Relaxed structures: TaMnIrRh

One point defect at a time was put into TaMnIrRh: Ir-on-Mn antisite; Mn-on-Rh antisite; Rh-on-Ir antisite. The perfect cell has 32 atoms. Its lattice was held, and the atoms relaxed.

A neutral Ir-on-Mn antisite in TaMnIrRh (I-4m2), 32-atom cell, spin-polarized, relaxed in PBEsol:
{"group": "I-4m2", "cell": {"a": 7.815, "c": 14.882}, "sites": [["Ir", "2b", 0, 0, 0.5], ["Ir", "8i", 0, 0.2506, 0.8765], ["Ir", "8i", 0, 0.2507, 0.3724], ["Mn", "2a", 0, 0, 0], ["Mn", "4f", 0, 0.5, 0.0002], ["Mn", "8h", 0.2496, 0.2504, 0.75], ["Rh", "8i", 0, 0.2504, 0.1235], ["Rh", "8i", 0, 0.2505, 0.6266], ["Ta", "2c", 0, 0.5, 0.25], ["Ta", "2d", 0, 0.5, 0.75], ["Ta", "4e", 0, 0, 0.2471], ["Ta", "8g", 0.2451, 0.2451, 0.5]]}

A neutral Ir-on-Mn antisite in TaMnIrRh (I-4m2), 32-atom cell, spin-polarized, relaxed in r2SCAN (doubtful):
{"group": "I-4m2", "cell": {"a": 8.245, "c": 14.125}, "sites": [["Ir", "2b", 0, 0, 0.5], ["Ir", "8i", 0, 0.25, 0.3692], ["Ir", "8i", 0, 0.2514, 0.8785], ["Mn", "2a", 0, 0, 0], ["Mn", "4f", 0, 0.5, 0.0008], ["Mn", "8h", 0.2495, 0.2505, 0.75], ["Rh", "8i", 0, 0.2506, 0.1209], ["Rh", "8i", 0, 0.2512, 0.6293], ["Ta", "2c", 0, 0.5, 0.25], ["Ta", "2d", 0, 0.5, 0.75], ["Ta", "4e", 0, 0, 0.2429], ["Ta", "8g", 0.2379, 0.2379, 0.5]]}

A neutral Mn-on-Rh antisite in TaMnIrRh (I-4m2), 32-atom cell, spin-polarized, relaxed in PBEsol:
32
Lattice="7.8149 0 0 0 -7.8149 0 -3.9074 3.9074 -7.4409" pbc="T T T"
Mn -1.954 -1.992 -7.436
Mn 1.954 -1.953 -7.433
Ta -3.894 0 -7.433
Ta -0.014 0 -7.433
Mn -1.954 1.992 -7.436
Mn 1.954 1.953 -7.433
Mn -1.954 -3.907 -5.58
Rh 1.954 -3.907 -5.568
Ir -0.023 -1.986 -5.589
Ir 3.93 -1.986 -5.589
Rh -1.954 0 -5.579
Rh 1.954 0 -5.583
Ir -0.023 1.986 -5.589
Ir 3.93 1.986 -5.589
Ta 1.954 -5.858 -3.723
Ta 5.861 -5.847 -3.712
Mn -0.011 -3.907 -3.716
Mn 3.919 -3.907 -3.716
Ta 1.954 -1.957 -3.723
Ta 5.861 -1.967 -3.712
Mn 0.006 0 -3.727
Mn 3.902 0 -3.727
Rh 0.004 -5.855 -1.865
Rh 3.903 -5.855 -1.865
Ir 1.954 -3.907 -1.861
Rh 0.004 -1.96 -1.865
Rh 3.903 -1.96 -1.865
Ir 1.954 0 -1.857
Ir 5.861 0 -1.867
Ir 5.861 -3.907 -1.834
Ta 3.922 0 -0.015
Ta 7.801 0 -0.015

A neutral Mn-on-Rh antisite in TaMnIrRh (I-4m2), 32-atom cell, spin-polarized, relaxed in r2SCAN (doubtful):
32
Lattice="8.2455 0 0 0 -8.2455 0 -4.1227 4.1227 -7.0623" pbc="T T T"
Mn -2.061 -2.079 -7.056
Mn -2.061 2.079 -7.056
Mn -2.061 -4.123 -5.269
Rh 2.061 -4.123 -5.287
Ir -0.016 -2.089 -5.304
Ir 4.139 -2.089 -5.304
Rh -2.061 0 -5.32
Rh 2.061 0 -5.315
Ir -0.016 2.089 -5.304
Ir 4.139 2.089 -5.304
Mn 0.018 -4.123 -3.524
Mn 4.105 -4.123 -3.524
Ta 2.061 -2.051 -3.533
Ta 6.184 -2.004 -3.498
Mn 0.028 0 -3.537
Mn 4.095 0 -3.537
Ta 6.184 2.004 -3.498
Ta 2.061 2.051 -3.533
Rh 0.002 -6.181 -1.765
Rh 4.121 -6.181 -1.765
Ir 6.184 -4.123 -1.839
Rh 0.002 -2.065 -1.765
Rh 4.121 -2.065 -1.765
Ir 6.184 0 -1.751
Ir 2.061 -4.123 -1.749
Ir 2.061 0 -1.728
Mn 6.184 -6.158 0
Ta 0.002 -4.123 -0.007
Ta 4.121 -4.123 -0.007
Mn 6.184 -2.088 0
Ta 4.158 0 -0.014
Ta 8.21 0 -0.014

A neutral Rh-on-Ir antisite in TaMnIrRh (I-4m2), 32-atom cell, spin-polarized, relaxed in PBEsol:
{"group": "I-4m2", "cell": {"a": 7.815, "c": 14.882}, "sites": [["Ir", "2c", 0, 0.5, 0.25], ["Ir", "4e", 0, 0, 0.2498], ["Ir", "8g", 0.2498, 0.2498, 0.5], ["Mn", "8i", 0, 0.2488, 0.8751], ["Mn", "8i", 0, 0.2499, 0.3751], ["Rh", "2a", 0, 0, 0], ["Rh", "2b", 0, 0, 0.5], ["Rh", "2d", 0, 0.5, 0.75], ["Rh", "4f", 0, 0.5, 0.5009], ["Rh", "8h", 0.2497, 0.2503, 0.75], ["Ta", "8i", 0, 0.2502, 0.6253], ["Ta", "8i", 0, 0.2505, 0.1249]]}

A neutral Rh-on-Ir antisite in TaMnIrRh (I-4m2), 32-atom cell, spin-polarized, relaxed in r2SCAN (doubtful: it relaxed to a cell whose proportions differ from the given one's by over 8%):
{"group": "I-4m2", "cell": {"a": 8.245, "c": 14.125}, "sites": [["Ir", "2d", 0, 0.5, 0.75], ["Ir", "4e", 0, 0, 0.2504], ["Ir", "8g", 0.25, 0.25, 0.5], ["Mn", "8i", 0, 0.2501, 0.3748], ["Mn", "8i", 0, 0.2505, 0.8749], ["Rh", "2a", 0, 0, 0], ["Rh", "2b", 0, 0, 0.5], ["Rh", "2c", 0, 0.5, 0.25], ["Rh", "4f", 0, 0.5, 0.0012], ["Rh", "8h", 0.2495, 0.2505, 0.25], ["Ta", "8i", 0, 0.2492, 0.1249], ["Ta", "8i", 0, 0.25, 0.625]]}
